Computed properties of Mn2NiAl3 (P4/mmm)

This crystal was modelled from Fe2IrAl3 (P4/mmm) by replacing Ir by Ni, then replacing Fe by Mn.

r2SCAN: meta-GGA DFT (VASP), gave the structure
PBEsol: plane-wave DFT (VASP), relaxed for itself
rev-vdW-DF2+SOC: plane-wave DFT (VASP), at the r2SCAN geometry

Computing times, on virtual CPUs of a shared AMD EPYC server
Method | k-points | One run
r2SCAN (VASP) | 13×13×5 | not given
PBEsol (VASP) | 13×13×5 | not given
rev-vdW-DF2+SOC (VASP) | 13×13×5 | not given
rSCAN (VASP) | 13×13×5 | not given
PBEsol+DMFT (w2dynamics) | 18×18×6 | 9.8 min on 8 CPUs
One run is the wall time to compute the 6-atom cell from scratch, at fixed geometry with those k-points, plus any analysis of its bands, orbitals and charges, which differs between methods. DMFT's k-points and times are for primitive cells, which can have fewer atoms, and one run covers its bands and all the iterations of its loop.

r2SCAN tends to overstate a metal's moments. The formation energy's elemental references include antiferromagnetic fcc Mn. Optical values are for the mean permittivity over polarisations, from direct transitions, broadened by 0.1 eV or more, and lack excitons, local fields and phonons. They have a k-mesh of their own (24×24×10), which can leave them a few per cent off. Free electrons have Gaussian fillings of 0.2 eV here, and an assumed damping of 0.1 eV. In tests on known metals, the reflectance of orange or red light was typically 5 points off, but up to 30 in coloured ones such as copper and gold. Bulk Mn2NiAl3 was computed with parallel spins. At its relaxed geometry under PBEsol, the lower of two antiparallel starts ends within 15 meV per magnetic atom, so the true order is left open. That test may not hold for r2SCAN, which finds much larger moments.

data_Mn2NiAl3
_symmetry_space_group_name_H-M 'P4/mmm'
_symmetry_Int_Tables_number 123
_cell_length_a 2.757
_cell_length_b 2.757
_cell_length_c 10.171
_cell_angle_alpha 90
_cell_angle_beta 90
_cell_angle_gamma 90
loop_
_atom_site_label
_atom_site_fract_x
_atom_site_fract_y
_atom_site_fract_z
Al1 0.5 0.5 0.5
Al2 0.5 0.5 0.1501
Mn1 0 0 0.3234
Ni1 0 0 0

Property | Method and value
Formation energy (eV/atom) | r2SCAN gives −0.445, PBEsol gives −0.392
Spin moment per atom (μB) | r2SCAN gives 0.90, PBEsol gives 0.70, rev-vdW-DF2+SOC gives 0.76
Volume per atom (Å³) | r2SCAN gives 12.89, PBEsol gives 12.35
Reflectance at 589 nm (%) | r2SCAN gives 49.0, PBEsol gives 49.8

It has no band gap in r2SCAN. r2SCAN-L in the program VASP has no result, as it failed a test of convergence. Dynamical mean-field theory (PBEsol+DMFT in w2dynamics; U = 6 eV and J = 0.76 eV on Mn d; U = 8.5 eV and J = 0.93 eV on Ni d) describes the paramagnet at 600 K. Such results depend on U and J. The paramagnet is a bad metal, in which d electrons of Mn scatter too strongly to form quasiparticles, so it has no mass enhancement. It has unscreened d moments of up to 2.5 μB.

At 0 K, PBEsol finds no imaginary vibration at the zone centre.